Tetragonal LaPtAuZn2 from first principles

LaPtAuZn2 was derived from LaPtAuGa2 (P4/nmm) by replacing Ga by Zn.

How was it computed?
Quantum ESPRESSO relaxed the cell in PBEsol, with GBRV 1.5 ultrasoft PBEsol pseudopotentials, cutoffs of 50 Ry for the orbitals and 400 Ry for the density, and Gaussian smearing of 0.1 eV. A copy was also relaxed with the machine-learned potential PET-MAD-S 1.6 and r2SCAN (VASP).

Computing times, on virtual CPUs of a shared AMD EPYC server
Method | k-points | One run
PBEsol (Quantum ESPRESSO) | 7×7×3 | 5 min on 8 CPUs
r2SCAN (VASP) | 7×7×3 | not given
PET-MAD-S 1.6 | n/a | under 1 s on 1 CPU
One run is the wall time to compute the 10-atom cell from scratch, at fixed geometry with those k-points, plus any analysis of its bands, orbitals and charges, which differs between methods.

The density of states is a broadened average over interpolated bands, and can be 20% or more from the value at the Fermi level itself.

What does the calculation predict?
Property | Method and value
Formation energy (eV/atom) | PBEsol gives −0.649, PET-MAD-S 1.6 gives −0.760, r2SCAN gives −0.756
Volume per atom (Å³) | PBEsol gives 19.35, PET-MAD-S 1.6 gives 19.81, r2SCAN gives 19.97
Bulk modulus (GPa) | PET-MAD-S 1.6 gives 104
Density of states at E_F (states/eV per atom) | PBEsol gives 0.56, r2SCAN gives 0.57

It has no band gap in PBEsol.

What is known of its stability?
At 0 K, PET-MAD-S 1.6 finds no imaginary vibration in a supercell of 40 atoms.

Where are the atoms?
The crystal is tetragonal (P4/nmm). Its primitive cell in extended XYZ format, in Å:
10
Lattice="4.1659 0 0 0 4.1659 0 0 0 11.1526" pbc="T T T"
Zn 0 0 5.576
Zn 2.083 2.083 5.576
Zn 2.083 0 9.612
Zn 0 2.083 1.54
La 2.083 0 2.928
La 0 2.083 8.224
Pt 2.083 0 7.107
Pt 0 2.083 4.045
Au 0 0 0
Au 2.083 2.083 0